Relaxed structures: PdNi6Cu2In3

In PdNi6Cu2In3, every Cu atom was replaced by Co, Ag or Au. Each began in the structure of PdNi6Cu2In3, and the atoms and the lattice relaxed within its symmetry.

PdNi6Ag2In3 (P3m1), held on the lattice of PdNi6Cu2In3, relaxed in PBEsol (VASP):
{"group": "P3m1", "cell": {"a": 4.173, "c": 10.494}, "sites": [["Ag", "1a", 0, 0, 0.8321], ["Ag", "1c", "2/3", "1/3", 0.676], ["In", "1a", 0, 0, 0.5722], ["In", "1c", "2/3", "1/3", 0.3983], ["In", "1c", "2/3", "1/3", 0.9382], ["Ni", "1a", 0, 0, 0.3256], ["Ni", "1b", "1/3", "2/3", 0.0137], ["Ni", "1b", "1/3", "2/3", 0.2425], ["Ni", "1b", "1/3", "2/3", 0.4849], ["Ni", "1b", "1/3", "2/3", 0.7515], ["Ni", "1c", "2/3", "1/3", 0.171], ["Pd", "1a", 0, 0, 0.0941]]}
